Relaxed structures: ZnAl2P2I2

The Al and Zn atoms of ZnAl2P2I2 were arranged in different patterns on the sites that they share. All patterns used one cell of 14 atoms with 6 of these sites, and the atoms and the lattice relaxed.

ZnAl2P2I2 (C2), C2 order with 50% unlike pairs, relaxed in PBE (GPAW):
{"group": "C2", "cell": {"a": 8.029, "b": 11.599, "c": 5.803, "beta": 132.37}, "sites": [["Al", "2a", 0, 0.5175, 0], ["Al", "2b", 0, 0.6995, 0.5], ["I", "4c", 0.2416, 0.3641, 0.4896], ["P", "4c", 0.2415, 0.6298, 0.0051], ["Zn", "2a", 0, 0.0453, 0]]}

ZnAl2P2I2 (Fmm2), C2 order with 100% unlike pairs, relaxed in PBE (GPAW):
{"group": "Fmm2", "cell": {"a": 7.796, "b": 8.26, "c": 13.282}, "sites": [["Al", "8b", 0.25, 0.25, 0.0304], ["I", "8d", 0.249, 0, 0.893], ["P", "8c", 0, 0.2285, 0.6281], ["Zn", "4a", 0, 0, 0.147]]}
